Relaxed structures: PtNiCu2Al6

In PtNiCu2Al6, one Pt atom in 4 was replaced by Mn or Ir. All runs used one cell of 40 atoms, in which the atoms and the lattice relaxed.

PtNiCu2Al6 (Cm), relaxed in HSE06:
{"group": "Cm", "cell": {"a": 12.252, "b": 4.155, "c": 7.205, "beta": 126.01}, "sites": [["Al", "2a", 0.0139, 0.5, 0.5219], ["Al", "2a", 0.0158, 0, 0.0064], ["Al", "2a", 0.1741, 0.5, 0.0019], ["Al", "2a", 0.1748, 0, 0.5143], ["Al", "2a", 0.3125, 0, 0.9809], ["Al", "2a", 0.3247, 0.5, 0.4902], ["Cu", "2a", 0.422, 0.5, 0.2577], ["Cu", "2a", 0.4222, 0, 0.7542], ["Ni", "2a", 0.0692, 0, 0.7344], ["Pt", "2a", 0.0707, 0.5, 0.2383]]}

Mn substituting for Pt in PtNiCu2Al6 (Cm), 1 in 4, relaxed in r2SCAN:
40
Lattice="0 8.2508 0 4.1298 -4.1254 -5.8269 -8.0852 -4.1254 -5.7298" pbc="T T T"
Pt -4.054 -6.183 -10.157
Pt -4.054 -2.067 -10.157
Al -1.996 -6.201 -8.725
Al -1.996 -2.05 -8.725
Al -3.944 -4.125 -8.554
Al -3.944 0 -8.569
Al -5.979 -2.055 -8.546
Al 0.189 0 -8.54
Al -5.979 2.055 -8.546
Ni -6.176 -4.125 -7.311
Ni -0.038 -2.073 -7.324
Ni -6.093 0 -7.251
Ni -0.038 2.073 -7.324
Cu -1.893 -4.125 -7.196
Cu -1.919 0 -7.194
Al 1.935 -2.032 -5.935
Al 1.935 2.032 -5.935
Al -4.192 -4.125 -5.849
Al -4.105 0 -5.812
Al 0.15 4.125 -5.79
Al -5.96 -2.071 -5.747
Al -1.819 -1.997 -5.685
Al -7.93 0 -5.709
Al 0.059 0 -5.702
Al -1.819 1.997 -5.685
Al -5.96 2.071 -5.747
Al -7.976 4.125 -5.727
Mn -2.11 0 -4.406
Pt -2.083 4.125 -4.391
Cu -3.997 -2.053 -4.283
Cu 2.12 0 -4.329
Cu -3.997 2.053 -4.283
Cu 2.102 4.125 -4.325
Al -0.111 0 -3.01
Al -1.953 -1.96 -2.859
Al -1.953 1.96 -2.859
Al -0.042 4.125 -2.929
Al -3.91 0 -2.797
Cu 0.059 2.073 -1.426
Cu 0.059 6.177 -1.426

Mn substituting for Pt in PtNiCu2Al6 (Cm), 1 in 4, relaxed in PBEsol:
40
Lattice="0 8.2336 0 4.1241 -4.1168 -5.8188 -8.0805 -4.1168 -5.7263" pbc="T T T"
Pt -4.06 -6.171 -10.149
Pt -4.06 -2.062 -10.149
Al -1.998 -6.186 -8.719
Al -1.998 -2.047 -8.719
Al -3.939 0 -8.556
Al -3.939 -4.117 -8.542
Al -5.984 -2.051 -8.542
Al 0.189 0 -8.527
Al -5.984 2.051 -8.542
Ni -6.174 -4.117 -7.306
Ni -0.043 -2.07 -7.318
Ni -0.043 2.07 -7.318
Cu -1.888 -4.117 -7.183
Ni -6.092 0 -7.247
Cu -1.916 0 -7.182
Al 1.93 -2.026 -5.93
Al 1.93 2.026 -5.93
Al -4.191 -4.117 -5.845
Al -4.107 0 -5.808
Al 0.152 4.117 -5.78
Al -7.98 -4.117 -5.731
Al -5.954 -2.067 -5.74
Al -1.828 -1.995 -5.688
Al -7.926 0 -5.707
Al 0.059 0 -5.69
Al -1.828 1.995 -5.688
Al -5.954 2.067 -5.74
Mn -2.113 0 -4.404
Pt -2.087 4.117 -4.389
Cu -3.988 -2.049 -4.277
Cu 2.122 0 -4.32
Cu -3.988 2.049 -4.277
Cu 2.106 4.117 -4.315
Al -0.11 0 -3.005
Al -1.947 -1.955 -2.854
Al -1.947 1.955 -2.854
Al -0.044 4.117 -2.926
Al -3.912 0 -2.798
Cu 0.06 2.069 -1.42
Cu 0.06 6.165 -1.42

Mn substituting for Pt in PtNiCu2Al6 (Cm), 1 in 4, relaxed in HSE06:
40
Lattice="0 8.2845 0 4.1407 -4.1422 -5.8415 -8.0903 -4.1422 -5.7326" pbc="T T T"
Pt -4.069 -6.207 -10.185
Pt -4.069 -2.077 -10.185
Al -2.002 -6.23 -8.746
Al -2.002 -2.054 -8.746
Al -3.942 -4.142 -8.576
Al -3.941 0 -8.59
Al -5.957 -2.063 -8.538
Al 0.226 0 -8.532
Al -5.957 2.063 -8.538
Ni -6.195 -4.142 -7.333
Ni -0.049 -2.083 -7.348
Ni -6.101 0 -7.262
Ni -0.049 2.083 -7.348
Cu -1.888 -4.142 -7.205
Cu -1.91 0 -7.205
Al 1.928 -2.038 -5.964
Al 1.928 2.038 -5.964
Al -4.204 -4.142 -5.866
Al -4.093 0 -5.816
Al 0.145 4.142 -5.798
Al -5.965 -2.08 -5.747
Al -1.803 -1.997 -5.675
Al -7.9 0 -5.689
Al 0.055 0 -5.703
Al -1.803 1.997 -5.675
Al -5.965 2.08 -5.747
Al -7.951 4.142 -5.709
Mn -2.101 0 -4.408
Pt -2.101 4.142 -4.41
Cu -3.995 -2.065 -4.287
Cu 2.134 0 -4.343
Cu -3.995 2.065 -4.287
Cu 2.113 4.142 -4.333
Al -0.12 0 -3.017
Al -1.949 -1.968 -2.877
Al -1.949 1.968 -2.877
Al -0.054 4.142 -2.938
Al -3.885 0 -2.795
Cu 0.063 2.086 -1.421
Cu 0.063 6.199 -1.421

Ir substituting for Pt in PtNiCu2Al6 (Cm), 1 in 4, relaxed in r2SCAN:
40
Lattice="0 8.2753 0 4.1478 -4.1376 -5.852 -8.0822 -4.1376 -5.7273" pbc="T T T"
Pt -4.041 -6.206 -10.18
Pt -4.041 -2.07 -10.18
Al -1.984 -6.21 -8.746
Al -1.984 -2.065 -8.746
Al -3.931 -4.138 -8.577
Al 0.197 -4.138 -8.609
Al -3.93 0 -8.585
Al 0.189 0 -8.584
Al -5.96 -2.068 -8.55
Al -5.96 2.068 -8.55
Ni -6.134 -4.138 -7.291
Ni -0.011 -2.072 -7.345
Ni -6.109 0 -7.274
Ni -0.011 2.072 -7.345
Cu -1.891 -4.138 -7.219
Cu -1.9 0 -7.225
Al -4.174 -4.138 -5.863
Al 1.947 -2.057 -5.94
Al -4.159 0 -5.856
Al 1.947 2.057 -5.94
Al 0.129 0 -5.77
Al 0.163 4.138 -5.805
Al -5.959 -2.076 -5.745
Al -1.805 -2.054 -5.743
Al -7.936 0 -5.708
Al -5.959 2.076 -5.745
Al -1.805 2.054 -5.743
Al -7.96 4.138 -5.72
Ir -2.093 0 -4.41
Pt -2.077 4.138 -4.394
Cu -3.999 -2.073 -4.275
Cu 2.125 0 -4.339
Cu -3.999 2.073 -4.275
Cu 2.117 4.138 -4.336
Al -0.044 0 -2.975
Al -0.026 4.138 -2.949
Al -1.956 2.031 -2.82
Al -1.956 6.244 -2.82
Cu 0.064 2.073 -1.432
Cu 0.064 6.202 -1.432

Ir substituting for Pt in PtNiCu2Al6 (Cm), 1 in 4, relaxed in PBEsol:
40
Lattice="0 8.2622 0 4.1403 -4.1311 -5.8418 -8.0759 -4.1311 -5.7233" pbc="T T T"
Pt -4.047 -6.196 -10.17
Pt -4.047 -2.066 -10.17
Al -1.987 -6.2 -8.737
Al -1.987 -2.062 -8.737
Al -3.924 -4.131 -8.564
Al 0.186 -4.131 -8.599
Al -3.924 0 -8.571
Al 0.182 0 -8.572
Al -5.962 -2.065 -8.543
Al -5.962 2.065 -8.543
Ni -6.133 -4.131 -7.286
Ni -0.017 -2.069 -7.337
Ni -6.109 0 -7.269
Ni -0.017 2.069 -7.337
Cu -1.888 -4.131 -7.205
Cu -1.898 0 -7.211
Al -4.173 -4.131 -5.857
Al 1.94 -2.053 -5.932
Al -4.159 0 -5.85
Al 1.94 2.053 -5.932
Al 0.129 0 -5.758
Al 0.165 4.131 -5.793
Al -5.95 -2.072 -5.736
Al -1.816 -2.052 -5.743
Al -7.936 0 -5.708
Al -5.95 2.072 -5.736
Al -1.816 2.052 -5.743
Al -7.962 4.131 -5.722
Ir -2.096 0 -4.405
Pt -2.081 4.131 -4.39
Cu -3.989 -2.069 -4.269
Cu 2.127 0 -4.329
Cu -3.989 2.069 -4.269
Cu 2.12 4.131 -4.326
Al -0.045 0 -2.971
Al -0.029 4.131 -2.947
Al -1.949 2.028 -2.813
Al -1.949 6.235 -2.813
Cu 0.068 2.07 -1.426
Cu 0.068 6.192 -1.426

Ir substituting for Pt in PtNiCu2Al6 (Cm), 1 in 4, relaxed in HSE06:
40
Lattice="0 8.3109 0 4.1602 -4.1554 -5.8703 -8.0849 -4.1554 -5.73" pbc="T T T"
Pt -4.053 -6.232 -10.211
Pt -4.053 -2.078 -10.211
Al -1.988 -6.237 -8.768
Al -1.988 -2.074 -8.768
Al -3.924 -4.155 -8.603
Al 0.232 -4.155 -8.614
Al -3.923 0 -8.612
Al 0.232 0 -8.578
Al -5.934 -2.077 -8.544
Al -5.934 2.077 -8.544
Ni -0.019 -2.082 -7.372
Ni -0.019 2.082 -7.372
Ni -6.148 -4.155 -7.31
Ni -6.12 0 -7.291
Cu -1.882 -4.155 -7.229
Cu -1.891 0 -7.234
Al 1.943 -2.065 -5.972
Al 1.943 2.065 -5.972
Al -4.183 -4.155 -5.884
Al -4.162 0 -5.873
Al 0.128 0 -5.773
Al 0.163 4.155 -5.813
Al -5.963 -2.086 -5.744
Al -1.778 -2.061 -5.735
Al -7.906 0 -5.688
Al -5.963 2.086 -5.744
Al -1.778 2.061 -5.735
Al -7.935 4.155 -5.705
Ir -2.1 0 -4.424
Cu 2.139 0 -4.352
Pt -2.092 4.155 -4.413
Cu -3.993 -2.082 -4.279
Cu -3.993 2.082 -4.279
Cu 2.131 4.155 -4.348
Al -0.051 0 -2.982
Al -0.035 4.155 -2.959
Al -1.951 -2.039 -2.836
Al -1.951 2.039 -2.836
Cu 0.069 2.084 -1.429
Cu 0.069 6.227 -1.429
